Relaxed structures: RuPd3Ge4

In RuPd3Ge4, a fraction x of the Ge atoms was replaced by Si. Every composition used one cell of 8 atoms with 4 of these sites, and the atoms and the lattice relaxed.

RuPd3Ge4 (Pm), relaxed in optPBE-vdW (VASP):
{"group": "Pm", "cell": {"a": 5.898, "b": 3.386, "c": 6.539, "beta": 90.09}, "sites": [["Ge", "1a", 0.181, 0, 0.6305], ["Ge", "1a", 0.6912, 0, 0.2532], ["Ge", "1b", 0.298, 0.5, 0.1163], ["Ge", "1b", 0.8163, 0.5, 0.7624], ["Pd", "1a", 0.5031, 0, 0.8811], ["Pd", "1b", 0.4989, 0.5, 0.492], ["Pd", "1b", 0.9976, 0.5, 0.3889], ["Ru", "1a", 0.9996, 0, 0.9994]]}

RuPd3Ge4 (Pm), relaxed in vdW-DF-cx (SIESTA):
{"group": "Pm", "cell": {"a": 5.897, "b": 3.298, "c": 6.502, "beta": 90.05}, "sites": [["Ge", "1a", 0.1805, 0, 0.6326], ["Ge", "1a", 0.6887, 0, 0.2511], ["Ge", "1b", 0.3014, 0.5, 0.1201], ["Ge", "1b", 0.8173, 0.5, 0.7586], ["Pd", "1a", 0.5038, 0, 0.8785], ["Pd", "1b", 0.4972, 0.5, 0.4948], ["Pd", "1b", 0.9963, 0.5, 0.3869], ["Ru", "1a", 0.0006, 0, 0.0011]]}

RuPd3SiGe3 (Pm), relaxed in PBEsol (VASP):
{"group": "Pm", "cell": {"a": 5.779, "b": 3.264, "c": 6.403, "beta": 90.0}, "sites": [["Ge", "1a", 0.1807, 0, 0.6314], ["Ge", "1b", 0.303, 0.5, 0.123], ["Ge", "1b", 0.8185, 0.5, 0.7603], ["Pd", "1a", 0.5052, 0, 0.8835], ["Pd", "1b", 0.5039, 0.5, 0.4849], ["Pd", "1b", 0.9875, 0.5, 0.385], ["Ru", "1a", 0.9967, 0, 0.0052], ["Si", "1a", 0.6904, 0, 0.2504]]}

RuPd3SiGe3 (Pm), relaxed in optPBE-vdW (VASP):
{"group": "Pm", "cell": {"a": 5.87, "b": 3.349, "c": 6.506, "beta": 90.02}, "sites": [["Ge", "1a", 0.1815, 0, 0.6308], ["Ge", "1b", 0.2991, 0.5, 0.1205], ["Ge", "1b", 0.8175, 0.5, 0.7628], ["Pd", "1a", 0.5039, 0, 0.885], ["Pd", "1b", 0.5065, 0.5, 0.4806], ["Pd", "1b", 0.9892, 0.5, 0.3865], ["Ru", "1a", 0.9946, 0, 0.0057], ["Si", "1a", 0.6935, 0, 0.2517]]}

RuPd3SiGe3 (Pm), relaxed in vdW-DF-cx (SIESTA):
{"group": "Pm", "cell": {"a": 5.85, "b": 3.271, "c": 6.473, "beta": 90.04}, "sites": [["Ge", "1a", 0.1816, 0, 0.6315], ["Ge", "1b", 0.3025, 0.5, 0.1243], ["Ge", "1b", 0.8185, 0.5, 0.7596], ["Pd", "1a", 0.5047, 0, 0.8829], ["Pd", "1b", 0.5053, 0.5, 0.485], ["Pd", "1b", 0.987, 0.5, 0.3845], ["Ru", "1a", 0.9955, 0, 0.0064], ["Si", "1a", 0.6907, 0, 0.2494]]}

RuPd3Si2Ge2 (Pm), relaxed in r2SCAN (VASP):
{"group": "Pm", "cell": {"a": 5.729, "b": 3.286, "c": 6.394, "beta": 90.06}, "sites": [["Ge", "1b", 0.3065, 0.5, 0.8795], ["Ge", "1b", 0.8221, 0.5, 0.2405], ["Pd", "1a", 0.499, 0, 0.1238], ["Pd", "1b", 0.4981, 0.5, 0.5134], ["Pd", "1b", 0.997, 0.5, 0.6061], ["Ru", "1a", 0.9979, 0, 0.9973], ["Si", "1a", 0.1763, 0, 0.3662], ["Si", "1a", 0.6889, 0, 0.7496]]}

RuPd3Si2Ge2 (Pm), relaxed in PBEsol (VASP):
{"group": "Pm", "cell": {"a": 5.729, "b": 3.24, "c": 6.367, "beta": 90.07}, "sites": [["Ge", "1b", 0.3074, 0.5, 0.8779], ["Ge", "1b", 0.8212, 0.5, 0.2421], ["Pd", "1a", 0.5006, 0, 0.1243], ["Pd", "1b", 0.4956, 0.5, 0.5105], ["Pd", "1b", 0.9948, 0.5, 0.6083], ["Ru", "1a", 0.9991, 0, 0.9972], ["Si", "1a", 0.1779, 0, 0.3662], ["Si", "1a", 0.6891, 0, 0.7498]]}

RuPd3Si2Ge2 (Pm), relaxed in optPBE-vdW (VASP):
{"group": "Pm", "cell": {"a": 5.809, "b": 3.33, "c": 6.456, "beta": 90.05}, "sites": [["Ge", "1b", 0.3041, 0.5, 0.8809], ["Ge", "1b", 0.8202, 0.5, 0.239], ["Pd", "1a", 0.4986, 0, 0.1245], ["Pd", "1b", 0.4988, 0.5, 0.5145], ["Pd", "1b", 0.9975, 0.5, 0.6055], ["Ru", "1a", 0.997, 0, 0.9968], ["Si", "1a", 0.1778, 0, 0.3669], ["Si", "1a", 0.6917, 0, 0.7484]]}

RuPd3Si2Ge2 (Pm), relaxed in vdW-DF-cx (SIESTA):
{"group": "Pm", "cell": {"a": 5.799, "b": 3.243, "c": 6.432, "beta": 90.09}, "sites": [["Ge", "1b", 0.3074, 0.5, 0.8765], ["Ge", "1b", 0.8212, 0.5, 0.243], ["Pd", "1a", 0.5, 0, 0.1256], ["Pd", "1b", 0.496, 0.5, 0.5098], ["Pd", "1b", 0.995, 0.5, 0.6087], ["Ru", "1a", 0.9984, 0, 0.9964], ["Si", "1a", 0.1784, 0, 0.3656], ["Si", "1a", 0.6894, 0, 0.7509]]}

RuPd3Si3Ge (Pm), relaxed in PBEsol (VASP):
{"group": "Pm", "cell": {"a": 5.692, "b": 3.2, "c": 6.345, "beta": 90.06}, "sites": [["Ge", "1b", 0.8218, 0.5, 0.756], ["Pd", "1a", 0.4974, 0, 0.8841], ["Pd", "1b", 0.493, 0.5, 0.4861], ["Pd", "1b", 0.9983, 0.5, 0.3876], ["Ru", "1a", 0.0062, 0, 0.005], ["Si", "1a", 0.1776, 0, 0.6344], ["Si", "1a", 0.6861, 0, 0.2473], ["Si", "1b", 0.3056, 0.5, 0.1231]]}

RuPd3Si3Ge (Pm), relaxed in optPBE-vdW (VASP):
{"group": "Pm", "cell": {"a": 5.768, "b": 3.286, "c": 6.431, "beta": 90.08}, "sites": [["Ge", "1b", 0.821, 0.5, 0.7585], ["Pd", "1a", 0.4956, 0, 0.8854], ["Pd", "1b", 0.0006, 0.5, 0.3895], ["Pd", "1b", 0.4956, 0.5, 0.4818], ["Ru", "1a", 0.0049, 0, 0.0056], ["Si", "1a", 0.1776, 0, 0.6339], ["Si", "1a", 0.6885, 0, 0.2483], ["Si", "1b", 0.3019, 0.5, 0.1205]]}

RuPd3Si3Ge (Pm), relaxed in vdW-DF-cx (SIESTA):
{"group": "Pm", "cell": {"a": 5.75, "b": 3.204, "c": 6.411, "beta": 90.07}, "sites": [["Ge", "1b", 0.8218, 0.5, 0.755], ["Pd", "1a", 0.4964, 0, 0.8834], ["Pd", "1b", 0.493, 0.5, 0.4867], ["Pd", "1b", 0.9989, 0.5, 0.3871], ["Ru", "1a", 0.006, 0, 0.006], ["Si", "1a", 0.178, 0, 0.6351], ["Si", "1a", 0.6862, 0, 0.2462], ["Si", "1b", 0.3055, 0.5, 0.1242]]}

RuPd3Si4 (Pm), relaxed in PBEsol (VASP):
{"group": "Pm", "cell": {"a": 5.647, "b": 3.167, "c": 6.312, "beta": 90.06}, "sites": [["Pd", "1a", 0.504, 0, 0.8798], ["Pd", "1b", 0.4966, 0.5, 0.4928], ["Pd", "1b", 0.9955, 0.5, 0.3896], ["Ru", "1a", 0.0023, 0, 0.999], ["Si", "1a", 0.1735, 0, 0.6367], ["Si", "1a", 0.6821, 0, 0.2463], ["Si", "1b", 0.307, 0.5, 0.1234], ["Si", "1b", 0.8248, 0.5, 0.756]]}

RuPd3Si4 (Pm), relaxed in optPBE-vdW (VASP):
{"group": "Pm", "cell": {"a": 5.712, "b": 3.255, "c": 6.388, "beta": 90.1}, "sites": [["Pd", "1a", 0.5024, 0, 0.8807], ["Pd", "1b", 0.4992, 0.5, 0.4901], ["Pd", "1b", 0.9978, 0.5, 0.3914], ["Ru", "1a", 0.0007, 0, 0.9988], ["Si", "1a", 0.173, 0, 0.6361], ["Si", "1a", 0.6836, 0, 0.2475], ["Si", "1b", 0.3041, 0.5, 0.1206], ["Si", "1b", 0.825, 0.5, 0.7585]]}

RuPd3Si4 (Pm), relaxed in vdW-DF-cx (SIESTA):
{"group": "Pm", "cell": {"a": 5.698, "b": 3.17, "c": 6.375, "beta": 90.07}, "sites": [["Pd", "1a", 0.5036, 0, 0.8786], ["Pd", "1b", 0.4972, 0.5, 0.4935], ["Pd", "1b", 0.9959, 0.5, 0.3892], ["Ru", "1a", 0.0018, 0, 0.9997], ["Si", "1a", 0.1734, 0, 0.6373], ["Si", "1a", 0.6817, 0, 0.2451], ["Si", "1b", 0.3071, 0.5, 0.1246], ["Si", "1b", 0.8251, 0.5, 0.7555]]}
